Relaxed structures: NbIr

Films of NbIr with (001) faces were cut to different thicknesses. Each has the bulk's composition, and bare surfaces. The in-plane lattice was held at the bulk's, and all atoms relaxed.

NbIr (P21/m), relaxed in PBEsol:
{"group": "P2_1/m", "cell": {"a": 2.82, "b": 4.575, "c": 4.898, "beta": 95.07}, "sites": [["Ir", "2e", 0.4869, 0.25, 0.8218], ["Nb", "2e", 0.0814, 0.25, 0.3161]]}

The (001) surface of NbIr (P21/m), 4.9 Å film, relaxed in PBEsol:
4
Lattice="2.8197 0 0 0 4.5754 0 0 0 16.086" pbc="T T F"
Nb 0.423 1.144 6.735
Ir 1.833 3.432 7.1
Ir 1.833 1.144 8.986
Nb 0.423 3.432 9.351

The (001) surface of NbIr (P21/m), 9.8 Å film, relaxed in PBEsol:
8
Lattice="2.8197 0 0 0 4.5754 0 0 0 20.9656" pbc="T T F"
Nb 0.394 1.144 6.664
Ir 1.803 3.432 7.138
Ir 1.803 1.144 8.934
Nb 0.334 3.432 9.479
Nb 0.935 1.144 11.487
Ir 2.286 3.432 12.032
Ir 2.285 1.144 13.828
Nb 0.874 3.432 14.301

The (001) surface of NbIr (P21/m), 14.6 Å film, relaxed in PBEsol:
12
Lattice="2.8197 0 0 0 4.5754 0 0 0 25.8453" pbc="T T F"
Nb 0.369 1.144 6.664
Ir 1.767 3.432 7.138
Ir 1.777 1.144 8.917
Nb 0.268 3.432 9.514
Nb 0.898 1.144 11.418
Ir 2.223 3.432 12.037
Ir 2.289 1.144 13.808
Nb 0.793 3.432 14.428
Nb 1.423 1.144 16.331
Ir 2.735 3.432 16.928
Ir 2.744 1.144 18.707
Nb 1.322 3.432 19.181

The (001) surface of NbIr (P21/m), 19.5 Å film, relaxed in PBEsol:
16
Lattice="2.8197 0 0 0 4.5754 0 0 0 30.7249" pbc="T T F"
Nb 0.394 1.144 6.665
Ir 1.796 3.432 7.142
Ir 1.806 1.144 8.916
Nb 0.296 3.432 9.519
Nb 0.921 1.144 11.413
Ir 2.227 3.432 12.038
Ir 2.3 1.144 13.796
Nb 0.763 3.432 14.463
Nb 1.352 1.144 16.262
Ir 2.634 3.432 16.929
Ir 2.707 1.144 18.687
Nb 1.194 3.432 19.312
Nb 1.818 1.144 21.206
Ir 0.308 3.432 21.809
Ir 0.319 1.144 23.583
Nb 1.721 3.432 24.06
